Computed properties of Al7BSb4As4 (Pm)

This crystal was derived from BP (F-43m) by making a 2 + 2 superlattice of P and As (111) planes, then replacing P by Sb, then replacing 87.5% of the B by Al in an ordered pattern.

VASP relaxed the cell in r2SCAN, with PBE PAW potentials (B, Al, As, Sb), a 520 eV cutoff, Gaussian smearing of 0.1 eV. A copy was also relaxed with PBEsol (VASP) and the machine-learned potential MACE-MPA-0.

Computing times, on virtual CPUs of a shared Intel Xeon server
Method | k-points | One run
r2SCAN (VASP) | 9×5×3 | 3.5 min on 8 CPUs
PBEsol (VASP) | 9×5×3 | 3.1 min on 4 CPUs
MACE-MPA-0 | n/a | under 1 s on 1 CPU
One run is the wall time to compute the 16-atom cell from scratch, at fixed geometry with those k-points, plus any analysis of its bands, orbitals and charges, which differs between methods.

The density of states is a broadened average over interpolated bands, and can be 20% or more from the value at the Fermi level itself.

The crystal is monoclinic (Pm). Its primitive cell in POSCAR format:
Al7BSb4As4
1.0
-2.0633 -3.5737 0
-6.1924 3.5752 -0.014
2.0413 -1.1786 -13.5273
Al B As Sb
7 1 4 4
Direct
0 0.9858 0.9746
0.5 0.503 0.9791
0 0.2539 0.7502
0.5 0.0025 0.5215
0 0.5085 0.5239
0 0.7507 0.2519
0.5 0.2504 0.2472
0.5 0.7382 0.7438
0 0.9047 0.793
0.5 0.4642 0.798
0 0.1886 0.571
0.5 0.6931 0.5879
0.5 0.9423 0.3253
0 0.4419 0.3261
0 0.6876 0.0584
0.5 0.1847 0.0481

Property | r2SCAN | PBEsol | MACE-MPA-0
Formation energy (eV/atom) | −0.218 | −0.074 | −0.123
Volume per atom (Å³) | 24.95 | 24.79 | 25.28
Bulk modulus (GPa) | n/a | n/a | 61
Density of states within 0.4 eV of E_F (states/eV per atom) | 0.05 | 0.07 | n/a

It has no band gap in r2SCAN, and the states at the Fermi level are mainly Sb p.

At 0 K, MACE-MPA-0 finds no imaginary vibration in a supercell of 32 atoms. Its r2SCAN energy of mixing from B2SbAs and Al2SbAs in the R3m structure is +111 meV/atom.